Crystal record: LiGaTe2 (I4/mcm)

This crystal was derived from InGaTe2 (I4/mcm) by replacing In by Li.

VASP relaxed the cell in r2SCAN, with PBE PAW potentials (Li_sv, Ga_d, Te), a 520 eV cutoff, Gaussian smearing of 0.1 eV. That geometry also served for the hybrid HSE06 (VASP). A copy was also relaxed with PBEsol (GPAW).

Computing times, on virtual CPUs of a shared Intel Xeon server
Method | k-points | One run
r2SCAN (VASP) | 7×7×7 | not given
r2SCAN (GPAW) | 7×7×7 | 94 s on 6 CPUs
PBEsol (GPAW) | 7×7×7 | 80 s on 2 CPUs
HSE06 (VASP) | 6×6×6 | not given
One run is the wall time to compute the 8-atom cell from scratch, at fixed geometry with those k-points, plus any analysis of its bands, orbitals and charges, which differs between methods. HSE06 (VASP) takes its exact exchange from every second k-point along each axis.

A machine-learned potential finds that this structure, once disturbed, distorts and gains at least 59 meV per atom. Spin-orbit coupling is left out of the properties listed below, though the crystal holds Te. The density of states is a broadened average over interpolated bands, and can be 20% or more from the value at the Fermi level itself.

The crystal is tetragonal (I4/mcm). Its primitive cell in POSCAR format:
LiGaTe2
1.0
-4.0121 4.0121 3.3774
4.0121 -4.0121 3.3774
4.0121 4.0121 -3.3774
Ga Li Te
2 2 4
Direct
0.25 0.75 0.5
0.75 0.25 0.5
0.75 0.75 0
0.25 0.25 0
0.1795 0.6795 0.8589
0.8205 0.3205 0.1411
0.6795 0.8205 0.5
0.3205 0.1795 0.5

Property | Method and value
Band gap (eV) | r2SCAN gives 0.33, HSE06 gives 0.69, PBEsol gives 0.00
Formation energy (eV/atom) | r2SCAN gives −0.621, PBEsol gives −0.519
Volume per atom (Å³) | r2SCAN gives 27.18, PBEsol gives 25.46
Density of states at E_F (states/eV per atom) | PBEsol gives 0.08
Highest phonon at Γ (cm⁻¹) | PBEsol gives 232

In r2SCAN the gap is indirect; the valence edge is mainly Te p; the conduction edge is mainly Ga s and Te p.

A sample of this composition has been made, with a cell that fits I-42d (Atuchin et al., 2018).

At 0 K, PBEsol finds it unstable, with imaginary vibration at the zone centre (down to 80i cm⁻¹).